Relaxed structures: Cs2Te

Films of Cs2Te were cut with (001), (010) or (110) faces. Each has the bulk's composition, and bare surfaces. The in-plane lattice was held at the bulk's, and all atoms relaxed.

Cs2Te (Pnma), relaxed in PBEsol (VASP):
{"group": "Pnma", "cell": {"a": 9.276, "b": 5.723, "c": 11.398}, "sites": [["Cs", "4c", 0.032, 0.25, 0.6747], ["Cs", "4c", 0.1472, 0.25, 0.0708], ["Te", "4c", 0.2452, 0.25, 0.3836]]}

The (001) surface of Cs2Te (Pnma), 11.4 Å film, relaxed in PBEsol (VASP):
12
Lattice="9.2753 0 0 0 5.7239 0 0 0 22.6727" pbc="T T F"
Cs 0.208 4.293 6.606
Cs 5.841 1.431 7.424
Te 2.188 1.431 7.527
Cs 3.254 4.293 9.524
Te 6.982 4.293 9.52
Cs 0.079 1.431 10.575
Cs 4.716 1.431 12.098
Cs 7.892 4.293 13.148
Te 2.344 4.293 13.153
Te 6.825 1.431 15.145
Cs 1.203 1.431 15.249
Cs 4.846 4.293 16.067

The (010) surface of Cs2Te (Pnma), 8.6 Å film, relaxed in PBEsol (VASP):
18
Lattice="11.3982 0 0 0 9.2753 0 0 0 18.7055" pbc="T T F"
Cs 1.251 1.187 5.875
Cs 4.448 5.825 5.875
Te 4.573 2.24 6.575
Te 1.126 6.877 6.575
Cs 7.691 0.444 6.886
Cs 9.406 5.081 6.886
Te 10.104 2.398 9.353
Cs 6.449 3.468 9.353
Cs 2.063 4.248 9.353
Te 6.993 7.036 9.353
Cs 10.649 8.105 9.353
Cs 3.636 8.886 9.353
Cs 7.691 0.444 11.819
Cs 9.406 5.081 11.819
Te 4.573 2.24 12.131
Te 1.126 6.877 12.131
Cs 1.251 1.187 12.83
Cs 4.448 5.825 12.83

The (110) surface of Cs2Te (Pnma), 9.7 Å film, relaxed in PBEsol (VASP):
24
Lattice="10.8993 0 0 0 11.3982 0 0 0 22.3897" pbc="T T F"
Cs 0.757 7.325 6.767
Cs 8.85 1.014 7.261
Cs 3.273 10.752 7.668
Te 4.267 7.292 7.798
Te 10.304 4.193 8.031
Cs 6.823 4.885 8.872
Cs 2.916 4.007 9.018
Te 10.888 10.072 9.448
Cs 7.167 9.112 9.451
Te 5.804 1.255 9.767
Cs 10.536 6.495 10.862
Cs 9.495 1.988 11.012
Cs 3.483 7.687 11.378
Cs 2.442 0.796 11.527
Te 7.174 6.954 12.623
Cs 5.811 3.413 12.939
Te 2.09 4.373 12.942
Cs 10.062 9.706 13.372
Cs 6.155 10.584 13.518
Te 2.674 9.892 14.359
Te 8.711 1.593 14.591
Cs 9.705 5.052 14.722
Cs 4.128 6.713 15.128
Cs 1.322 1.625 15.623
